EuY2ReC7 (Cmcm)

The starting structure is that of Y3WB7 (Cmcm), with the Y on one of its sites replaced by Eu, W replaced by Re, and B replaced by C.

Method
VASP relaxed the atoms and the lattice in PBE+U, with PBE PAW potentials (C, Y_sv, Eu, Re), a 520 eV cutoff, Gaussian smearing of 0.1 eV, U = 6 eV on Eu f and 7×7×3 k-points along the computed cell's own vectors. The spins are collinear and spin–orbit coupling is left out, so no moment has an orbital part. An atom's moment is the part within a sphere round it, so the atoms' moments needn't add up to the cell's. In a test, a search of spin orders like the one below ended with antiparallel spins for three in four known antiferromagnets, and with parallel ones for seven in eight ferromagnets.

Computing times, on virtual CPUs of a shared server
Method | k-points | Work | Runs | Total CPU time
PBE+U (VASP) | 7×7×3 | 1 cell of 22 atoms, relaxed | 12 | 62 h
A total includes any relaxation, mostly from another method's geometry, and further runs for band edges, spin states, other properties or references, whose cells and meshes can differ.

The atoms moved far, or the cell changed much in shape, as it relaxed. So its bonds may not be those of the starting structure. The PBE+U formation energy is against the pure elements, each relaxed by the same method, and has no fitted corrections. In a test on known compounds, such values lay typically 0.05 eV per atom from measured enthalpies, and over 0.18 in one case of ten.

Results
Property | Method and value
Net spin moment of the 22-atom cell | PBE+U gives 15.76 μB
Formation energy | PBE+U gives 0.469 eV/atom
Volume | PBE+U gives 13.07 Å³ per atom

In PBE+U the state given has parallel spins, and no gap or one of under 0.1 eV. Its spins started with sizes of 7 μB on Eu. The crystal was first relaxed from a start with parallel spins, and one other pattern of signs was then tried at that geometry. The first state is the one given. The other had antiparallel spins that cancel, and lay within 1 meV per atom of Eu of it, above or below. So small a difference leaves the true order open. The relaxation kept the symmetry of the atoms and their starting spins. Any distortions of under 0.02 Å were then averaged out.

As the formation energy is positive, the crystal is unstable against its elements in this method.

Structure
The crystal is orthorhombic, Cmcm (No. 63), with a = 3.799 Å, b = 18.882 Å, c = 8.020 Å. These and the sites are of the conventional cell, and the computed one has 22 atoms.

Element | Site | Position | Spin moment in PBE+U (μB)
C | 4c | 0, 0.5351, 1/4 | 0.00
C | 8f | 0, 0.4856, 0.0935 | 0.00
C | 8f | 0, 0.4025, 0.1534 | 0.00
C | 8f | 0, 0.3388, 0.0572 | −0.03
Y | 8f | 0, 0.1046, 0.0554 | 0.18
Eu | 4c | 0, 0.2416, 3/4 | 6.76
Re | 4c | 0, 0.0286, 3/4 | 0.06